Computed properties of B4Al3Sb4As3 (Imm2)

This crystal was derived from Ga4Al3P4As3 (Imm2; itself made from GaP by substitution) by replacing P by Sb, then replacing Ga by B.

We optimised the atoms and lattice with plane-wave r2SCAN in our DFT code, keeping the symmetry. For comparison we relaxed it with PBEsol (our DFT code) and the machine-learned potential PET-OMat-S.

Computing times, on virtual CPUs of a shared AMD EPYC server
Method | k-points | One run
r2SCAN (our DFT code) | 7×7×7 | 3.5 min on 1 CPU
r2SCAN (VASP) | 7×7×7 | not given
PBEsol (our DFT code) | 7×7×7 | 2.4 min on 1 CPU
HSE06 (our DFT code) | 7×7×7 | 4.6 min on 16 CPUs
PET-OMat-S | n/a | under 1 s on 1 CPU
One run is the wall time to compute the 14-atom cell from scratch, at fixed geometry with those k-points, plus any analysis of its bands, orbitals and charges, which differs between methods.

The density of states is a broadened average over interpolated bands, and can be 20% or more from the value at the Fermi level itself.

data_B4Al3Sb4As3
_symmetry_space_group_name_H-M 'Imm2'
_symmetry_Int_Tables_number 44
_cell_length_a 3.797
_cell_length_b 3.824
_cell_length_c 39.187
_cell_angle_alpha 90
_cell_angle_beta 90
_cell_angle_gamma 90
loop_
_atom_site_label
_atom_site_fract_x
_atom_site_fract_y
_atom_site_fract_z
Al1 0 0 0.443
Al2 0 0 0.8552
Al3 0 0 0.2674
Sb1 0 0.5 0.3995
Sb2 0.5 0 0.3117
Sb3 0.5 0 0.1674
Sb4 0.5 0 0.4879
B1 0 0 0.0207
B2 0 0 0.7001
B3 0 0 0.1347
B4 0 0 0.5777
As1 0 0.5 0.2293
As2 0 0.5 0.1061
As3 0.5 0 0.0494

Formation energy (eV/atom): r2SCAN gives 0.161, PBEsol gives 0.243, PET-OMat-S gives 0.233
Volume per atom (Å³): r2SCAN gives 20.32, PBEsol gives 19.99, PET-OMat-S gives 20.73
Bulk modulus (GPa): PET-OMat-S gives 77
Density of states within 0.4 eV of E_F (states/eV per atom): r2SCAN gives 0.07, PBEsol gives 0.13

It has no band gap in r2SCAN. It has none in HSE06 either.

At 0 K, PET-OMat-S finds a vibration that is very soft or unstable. In r2SCAN it is unstable against its elements.